Relaxed structures: Sb2S3

Sheets with different numbers of (100) layers were taken from layered Sb2S3, stacked as in the bulk. Each sheet stands free in vacuum, and its atoms and in-plane lattice relaxed.

Sb2S3 (Pnma), relaxed in LDA (SIESTA):
{"group": "Pnma", "cell": {"a": 11.0, "b": 3.862, "c": 10.761}, "sites": [["S", "4c", 0.0521, 0.25, 0.8708], ["S", "4c", 0.1258, 0.75, 0.4424], ["S", "4c", 0.2153, 0.25, 0.1965], ["Sb", "4c", 0.013, 0.25, 0.3268], ["Sb", "4c", 0.1595, 0.75, 0.0341]]}

A sheet of Sb2S3 (Pnma), 1 layer, relaxed in r2SCAN+D3(BJ) (VASP):
10
Lattice="11.122 0 0 0 3.7982 0 0 0 17.7604" pbc="T T F"
S 9.009 2.849 6.45
Sb 10.701 0.95 7.184
S 6.118 0.95 7.303
S 1.381 2.849 8.348
Sb 7.364 2.849 8.403
Sb 3.758 0.95 9.357
S 9.741 0.95 9.412
S 5.004 2.849 10.457
Sb 0.421 2.849 10.577
S 2.113 0.95 11.31

A sheet of Sb2S3 (Pnma), 1 layer, relaxed in rev-vdW-DF2 (VASP):
10
Lattice="10.6555 0 0 0 3.8418 0 0 0 17.7604" pbc="T T F"
S 8.647 2.881 6.303
Sb 10.274 0.96 7.137
S 5.724 0.96 7.237
S 1.432 2.881 8.399
Sb 7.014 2.881 8.356
Sb 3.642 0.96 9.405
S 9.223 0.96 9.361
S 4.932 2.881 10.523
Sb 0.382 2.881 10.624
S 2.008 0.96 11.457

A sheet of Sb2S3 (Pnma), 1 layer, relaxed in LDA (SIESTA):
10
Lattice="10.536 0 0 0 3.8248 0 0 0 17.7604" pbc="T T F"
S 8.517 2.869 6.343
Sb 10.154 0.956 7.13
S 5.694 0.956 7.291
S 1.413 2.869 8.383
Sb 6.957 2.869 8.467
Sb 3.579 0.956 9.294
S 9.123 0.956 9.377
S 4.842 2.869 10.469
Sb 0.382 2.869 10.631
S 2.019 0.956 11.417

A sheet of Sb2S3 (Pnma), 2 layers, relaxed in r2SCAN+D3(BJ) (VASP):
20
Lattice="11.1751 0 0 0 3.8156 0 0 0 23.43" pbc="T T F"
S 9.088 2.862 6.478
Sb 10.751 0.954 7.184
S 6.218 0.954 7.258
S 1.429 2.862 8.331
Sb 7.378 2.862 8.42
Sb 3.624 0.954 9.199
S 9.842 0.954 9.443
S 4.962 2.862 10.246
Sb 0.403 2.862 10.57
S 2.18 0.954 11.241
S 7.768 2.862 12.189
Sb 5.991 0.954 12.86
S 10.55 0.954 13.184
S 4.254 2.862 13.987
Sb 9.212 2.862 14.231
Sb 1.791 0.954 15.01
S 7.017 0.954 15.099
S 0.63 2.862 16.172
Sb 5.163 2.862 16.246
S 3.5 0.954 16.952

A sheet of Sb2S3 (Pnma), 2 layers, relaxed in rev-vdW-DF2 (VASP):
20
Lattice="11.0189 0 0 0 3.8495 0 0 0 23.43" pbc="T T F"
S 8.945 2.887 6.442
Sb 10.59 0.962 7.179
S 6.096 0.962 7.29
S 1.462 2.887 8.352
Sb 7.274 2.887 8.486
Sb 3.581 0.962 9.183
S 9.651 0.962 9.46
S 4.926 2.887 10.296
Sb 0.396 2.887 10.624
S 2.174 0.962 11.306
S 7.683 2.887 12.124
Sb 5.905 0.962 12.806
S 10.435 0.962 13.134
S 4.142 2.887 13.97
Sb 9.091 2.887 14.247
Sb 1.765 0.962 14.944
S 6.971 0.962 15.078
S 0.586 2.887 16.14
Sb 5.081 2.887 16.251
S 3.436 0.962 16.988

A sheet of Sb2S3 (Pnma), 2 layers, relaxed in LDA (SIESTA):
20
Lattice="10.7768 0 0 0 3.8411 0 0 0 23.43" pbc="T T F"
S 8.719 2.881 6.547
Sb 10.357 0.96 7.263
S 5.966 0.96 7.444
S 1.448 2.881 8.432
Sb 7.138 2.881 8.681
Sb 3.503 0.96 9.18
S 9.41 0.96 9.561
S 4.819 2.881 10.366
Sb 0.372 2.881 10.734
S 2.152 0.96 11.379
S 7.541 2.881 12.051
Sb 5.761 0.96 12.696
S 10.207 0.96 13.064
S 4.022 2.881 13.869
Sb 8.891 2.881 14.25
Sb 1.749 0.96 14.749
S 6.836 0.96 14.998
S 0.577 2.881 15.986
Sb 4.968 2.881 16.167
S 3.331 0.96 16.883
